Tetragonal ZnBi2O6 from first principles

ZnBi2O6 was derived from ZnSb2O6 (P42/mnm) by replacing Sb by Bi.

How was it computed?
Structure relaxed by PBEsol in a DFT program. Also run on that structure: the hybrid HSE03. Relaxed separately: the machine-learned potential MACE-MPA-0.

Computing times, on virtual CPUs of a shared Intel Xeon (Granite Rapids) server
Method | k-points | One run
PBEsol | 7×7×4 | 2.5 min on 1 CPU
r2SCAN | 7×7×4 | 78 s on 1 CPU
HSE03 | 4×4×2 | 3.9 min on 2 CPUs
MACE-MPA-0 | n/a | under 1 s on 1 CPU
One run is the wall time to compute the 18-atom cell from scratch, at fixed geometry with those k-points, plus any analysis of its bands, orbitals and charges, which differs between methods.

Spin-orbit coupling is left out of the properties listed below, though the crystal holds Bi.

What does the calculation predict?
Band gap (eV): PBEsol gives 0.00, HSE03 gives 0.26
Formation energy (eV/atom): PBEsol gives −0.983, MACE-MPA-0 gives −1.097
Volume per atom (Å³): PBEsol gives 12.86, MACE-MPA-0 gives 13.50
Bulk modulus (GPa): PBEsol gives 139, MACE-MPA-0 gives 117
Shear modulus (GPa): PBEsol gives 51, MACE-MPA-0 gives 49

It has no band gap in PBEsol.

What has been measured?
The measured lattice constant a is 4.8386 Å (quoted by Rahman et al., 2016), while PBEsol gives 4.857 Å. The measured lattice constant c is 9.7422 Å (quoted by Rahman et al., 2016), while PBEsol gives 9.815 Å. The measured volume per atom is 12.67 Å³ (quoted by Rahman et al., 2016), while PBEsol gives 12.86 Å³.

What is known of its stability?
At 0 K, PBEsol finds no imaginary vibration at the zone centre.

Where are the atoms?
data_ZnBi2O6
_symmetry_space_group_name_H-M 'P42/mnm'
_symmetry_Int_Tables_number 136
_cell_length_a 4.857
_cell_length_b 4.857
_cell_length_c 9.815
_cell_angle_alpha 90
_cell_angle_beta 90
_cell_angle_gamma 90
loop_
_atom_site_label
_atom_site_fract_x
_atom_site_fract_y
_atom_site_fract_z
O1 0.3085 0.3085 0.3358
O2 0.3016 0.3016 0
Zn1 0 0 0
Bi1 0 0 0.3329